Relaxed structures: LaLuO3

In LaLuO3, every La atom was replaced by Sc or Y. Each began in the structure of LaLuO3, and the atoms and the lattice relaxed within its symmetry.

LaLuO3 (R-3c), unstable to distortion according to a learned potential, relaxed in PBE (VASP):
{"group": "R-3c", "cell": {"a": 5.962, "c": 14.442}, "sites": [["La", "6a", 0, 0, 0.25], ["Lu", "6b", 0, 0, 0], ["O", "18e", 0, 0.3907, 0.25]]}

ScLuO3 (R-3c), unstable to distortion according to a learned potential, relaxed in PBE (VASP):
{"group": "R-3c", "cell": {"a": 5.646, "c": 14.589}, "sites": [["Lu", "6b", 0, 0, 0], ["O", "18e", 0, 0.3506, 0.75], ["Sc", "6a", 0, 0, 0.25]]}

YLuO3 (R-3c), unstable to distortion according to a learned potential, relaxed in PBE (VASP):
{"group": "R-3c", "cell": {"a": 5.825, "c": 14.321}, "sites": [["Lu", "6b", 0, 0, 0], ["O", "18e", 0, 0.3721, 0.25], ["Y", "6a", 0, 0, 0.25]]}

YLuO3 (R-3c), held on the lattice of LaLuO3, relaxed in PBE (VASP):
{"group": "R-3c", "cell": {"a": 5.962, "c": 14.442}, "sites": [["Lu", "6b", 0, 0, 0], ["O", "18e", 0, 0.369, 0.25], ["Y", "6a", 0, 0, 0.25]]}
